Relaxed structures: MoFe2B4

A uniaxial stress strained MoFe2B4 along [001]. Positive strain is tensile. The atoms and the rest of the lattice relaxed, so that the only stress is the imposed one.

MoFe2B4 (Immm), -1.5% uniaxial strain along [001], spin-polarized, relaxed in PBEsol (VASP):
{"group": "Immm", "cell": {"a": 2.968, "b": 3.081, "c": 12.318}, "sites": [["B", "4i", 0, 0, 0.3471], ["B", "4j", 0, 0.5, 0.0743], ["Fe", "4i", 0, 0, 0.1842], ["Mo", "2b", 0, 0.5, 0.5]]}

MoFe2B4 (Immm), -0.75% uniaxial strain along [001], spin-polarized, relaxed in PBEsol (VASP):
{"group": "Immm", "cell": {"a": 2.965, "b": 3.072, "c": 12.412}, "sites": [["B", "4i", 0, 0, 0.347], ["B", "4j", 0, 0.5, 0.0742], ["Fe", "4i", 0, 0, 0.1841], ["Mo", "2b", 0, 0.5, 0.5]]}

MoFe2B4 (Immm), +0.75% uniaxial strain along [001], spin-polarized, relaxed in PBEsol (VASP):
{"group": "Immm", "cell": {"a": 2.96, "b": 3.053, "c": 12.6}, "sites": [["B", "4i", 0, 0, 0.3469], ["B", "4j", 0, 0.5, 0.074], ["Fe", "4i", 0, 0, 0.1839], ["Mo", "2b", 0, 0.5, 0.5]]}

MoFe2B4 (Immm), +1.5% uniaxial strain along [001], spin-polarized, relaxed in PBEsol (VASP):
{"group": "Immm", "cell": {"a": 2.958, "b": 3.043, "c": 12.693}, "sites": [["B", "4i", 0, 0, 0.347], ["B", "4j", 0, 0.5, 0.0739], ["Fe", "4i", 0, 0, 0.1839], ["Mo", "2b", 0, 0.5, 0.5]]}

MoFe2B4 (Immm), +1.5% uniaxial strain along [001], other dimensions held, spin-polarized, relaxed in PBEsol (VASP):
{"group": "Immm", "cell": {"a": 2.962, "b": 3.062, "c": 12.693}, "sites": [["B", "4i", 0, 0, 0.347], ["B", "4j", 0, 0.5, 0.074], ["Fe", "4i", 0, 0, 0.1838], ["Mo", "2b", 0, 0.5, 0.5]]}
